Computed properties of Zr3Ni2Cu (P4/mmm)

This crystal was built from Zr3Co2Cu (P4/mmm) by replacing Co by Ni.

VASP relaxed the cell in r2SCAN, with PBE PAW potentials (Ni, Cu, Zr_sv), a 500 eV cutoff, Gaussian smearing of 0.1 eV. That geometry also served for LDA (VASP). A copy was also relaxed with PBEsol (GPAW) and the machine-learned potential SevenNet-0.

Computing times, on virtual CPUs of a shared Intel Xeon server
Method | k-points | One run
r2SCAN (VASP) | 12×12×4 | not given
r2SCAN (GPAW) | 12×12×4 | 2.4 min on 8 CPUs
PBEsol (GPAW) | 12×12×4 | 1.7 min on 4 CPUs
LDA (VASP) | 12×12×4 | not given
MS0 (VASP) | 12×12×4 | not given
SevenNet-0 | n/a | under 1 s on 1 CPU
One run is the wall time to compute the 6-atom cell from scratch, at fixed geometry with those k-points, plus any analysis of its bands, orbitals and charges, which differs between methods.

A machine-learned potential finds that this structure, once disturbed, distorts and gains at least 30 meV per atom. The properties listed below are for a state with no moment on Ni. The density of states is a broadened average over interpolated bands, and can be 20% or more from the value at the Fermi level itself.

The crystal is tetragonal, P4/mmm (No. 123), with a = 3.234 Å, c = 9.519 Å. Its sites are Ni 2h (1/2, 1/2, 0.163); Cu 1d (1/2, 1/2, 1/2); Zr 1a (0, 0, 0), 2g (0, 0, 0.327).

Method | Formation energy (eV/atom) | Volume per atom (Å³) | Bulk modulus (GPa) | Density of states at E_F (states/eV per atom)
r2SCAN | −0.252 | 16.60 | n/a | 1.14
PBEsol | −0.288 | 16.15 | n/a | 1.19
SevenNet-0 | −0.258 | 16.79 | 116 | n/a
LDA | n/a | n/a | n/a | 1.24

It has no band gap in r2SCAN, and the states at the Fermi level are mainly Zr d and Ni d.

At 0 K, SevenNet-0 finds it unstable, with imaginary vibration in a supercell of 24 atoms (down to 85i cm⁻¹).